Relaxed structures: In2PbMnCl6

One point defect at a time was put into In2PbMnCl6: Cl vacancy; In vacancy. The perfect cell has 30 atoms. Its lattice was held, and the atoms relaxed.

A neutral In vacancy in In2PbMnCl6 (R-3), 30-atom cell, spin-polarized, relaxed in r2SCAN (VASP):
29
Lattice="-3.8149 6.6077 0 3.8149 6.6077 0 0 0 -17.3207" pbc="T T T"
Pb 0 0 -17.255
In 0 8.81 -16.277
Cl 0.546 2.499 -15.926
Cl -1.923 4.885 -15.926
Cl 1.377 5.831 -15.926
Mn 0 4.405 -14.412
Cl -1.444 3.011 -13.006
Cl 1.93 3.851 -13.006
Cl -0.485 6.353 -13.006
Pb 0 8.81 -11.602
In 0 4.405 -10.636
Cl 1.767 7.258 -9.955
Cl -2.228 8.056 -9.955
Cl 0.461 11.117 -9.955
Mn 0 0 -8.731
Cl -0.516 1.942 -7.168
Cl 2.391 5.19 -7.168
Cl -1.875 6.084 -7.168
In 0 8.81 -7.211
Pb 0 4.405 -5.745
In 0 0 -4.756
Cl 0.519 6.825 -4.322
Cl -1.979 9.354 -4.322
Cl 1.46 10.252 -4.322
Mn 0 8.81 -2.915
Cl -1.448 7.382 -1.394
Cl 1.961 8.27 -1.394
Cl -0.512 10.778 -1.394
In 0 4.405 -1.065

A neutral In vacancy in In2PbMnCl6 (R-3), 30-atom cell, spin-polarized, relaxed in PBEsol (VASP):
29
Lattice="-3.7574 6.5079 0 3.7574 6.5079 0 0 0 -17.1297" pbc="T T T"
Pb 0 0 -17.068
In 0 8.677 -16.115
Cl 0.571 2.472 -15.743
Cl -1.902 4.778 -15.743
Cl 1.332 5.766 -15.743
Mn 0 4.339 -14.26
Cl -1.397 2.946 -12.878
Cl 1.905 3.825 -12.878
Cl -0.508 6.245 -12.878
Pb 0 8.677 -11.503
In 0 4.339 -10.529
Cl 1.721 7.126 -9.808
Cl -2.204 7.962 -9.808
Cl 0.482 10.944 -9.808
Mn 0 0 -8.606
In 0 8.677 -7.341
Cl -0.538 1.911 -7.085
Cl 2.372 5.087 -7.085
Cl -1.834 6.018 -7.085
Pb 0 4.339 -5.648
In 0 0 -4.7
Cl 0.553 6.723 -4.226
Cl -1.969 9.175 -4.226
Cl 1.416 10.133 -4.226
Mn 0 8.677 -2.885
Cl -1.4 7.247 -1.381
Cl 1.938 8.18 -1.381
Cl -0.539 10.604 -1.381
In 0 4.339 -1.068
